Crystal record: Ga2AlB2N5 (R3m)

This crystal was derived from Ga2AlB2As5 (R3m; itself made from GaAs by substitution) by rearranging the Al and Ga atoms into a pattern of space group R3m, then replacing As by N.

VASP relaxed the cell in r2SCAN, with PBE PAW potentials (B, N, Al, Ga_d), a 520 eV cutoff, Gaussian smearing of 0.02 eV. That geometry also served for the hybrid HSE06 (VASP). A copy was also relaxed with PBEsol (VASP).

Computing times, on virtual CPUs of a shared Intel Xeon server
Method | k-points | One run
r2SCAN (VASP) | 8×8×8 | 2.8 min on 8 CPUs
PBEsol (VASP) | 8×8×8 | 2.7 min on 4 CPUs
MGGAC (VASP) | 8×8×8 | 4.3 min on 4 CPUs
HSE06 (VASP) | 4×4×4 | 20 min on 16 CPUs
One run is the wall time to compute the 20-atom cell from scratch, at fixed geometry with those k-points, plus any analysis of its bands, orbitals and charges, which differs between methods.

A machine-learned potential finds that this structure, once disturbed, distorts and gains at least 138 meV per atom.

The crystal is trigonal (R3m). Its primitive cell in extended XYZ format, in Å:
20
Lattice="2.9407 0 0 1.4704 -2.5467 0 -1.4704 0.8489 -24.0781" pbc="T T T"
B 0 0 -7.405
B 1.47 -0.849 -19.58
B 2.941 -1.698 -9.454
B 0 0 -21.631
Al 2.941 -1.698 -2.448
Al 1.47 -0.849 -5.012
Ga 0 0 -14.433
Ga 2.941 -1.698 -23.916
Ga 1.47 -0.849 -11.738
Ga 2.941 -1.698 -17.132
N 0 0 -1.75
N 1.47 -0.849 -13.64
N 2.941 -1.698 -4.302
N 0 0 -16.338
N 1.47 -0.849 -6.883
N 2.941 -1.698 -19.07
N 0 0 -8.923
N 1.47 -0.849 -21.099
N 2.941 -1.698 -10.955
N 0 0 -23.131

Property | Method and value
Band gap (eV) | r2SCAN gives 3.00, HSE06 gives 3.73, PBEsol gives 2.35
Formation energy (eV/atom) | r2SCAN gives −0.785, PBEsol gives −0.751
Volume per atom (Å³) | r2SCAN gives 9.02, PBEsol gives 8.97
Harmonic-mean electron mass (m_e) | r2SCAN gives 0.521, PBEsol gives 0.527

In r2SCAN the gap is indirect; the valence edge is mainly N p.

At 0 K, the machine-learned potential PET-MAD-S 1.6 finds no imaginary vibration in a supercell of 80 atoms.